Relaxed structures: CsEuF3

In CsEuF3, one Eu atom in 8 was replaced by Ca or La. All runs used one cell of 40 atoms, in which the atoms and the lattice relaxed.

CsEuF3 (Pm-3m), spin-polarized, relaxed in PBEsol:
{"group": "Pm-3m", "cell": {"a": 4.743}, "sites": [["Cs", "1a", 0, 0, 0], ["Eu", "1b", 0.5, 0.5, 0.5], ["F", "3c", 0, 0.5, 0.5]]}

Ca substituting for Eu in CsEuF3 (Pm-3m), 1 in 8, spin-polarized, relaxed in PBEsol:
{"group": "Pm-3m", "cell": {"a": 9.427}, "sites": [["Ca", "1a", 0, 0, 0], ["Cs", "8g", 0.247, 0.247, 0.247], ["Eu", "1b", 0.5, 0.5, 0.5], ["Eu", "3c", 0, 0.5, 0.5], ["Eu", "3d", 0, 0, 0.5], ["F", "6e", 0, 0, 0.2417], ["F", "6f", 0.2498, 0.5, 0.5], ["F", "12h", 0, 0.2496, 0.5]]}

La substituting for Eu in CsEuF3 (Pm-3m), 1 in 8, spin-polarized, relaxed in PBEsol:
{"group": "Pm-3m", "cell": {"a": 9.531}, "sites": [["Cs", "8g", 0.258, 0.258, 0.258], ["Eu", "1b", 0.5, 0.5, 0.5], ["Eu", "3c", 0, 0.5, 0.5], ["Eu", "3d", 0, 0, 0.5], ["F", "6e", 0, 0, 0.2448], ["F", "6f", 0.2505, 0.5, 0.5], ["F", "12h", 0, 0.2497, 0.5], ["La", "1a", 0, 0, 0]]}
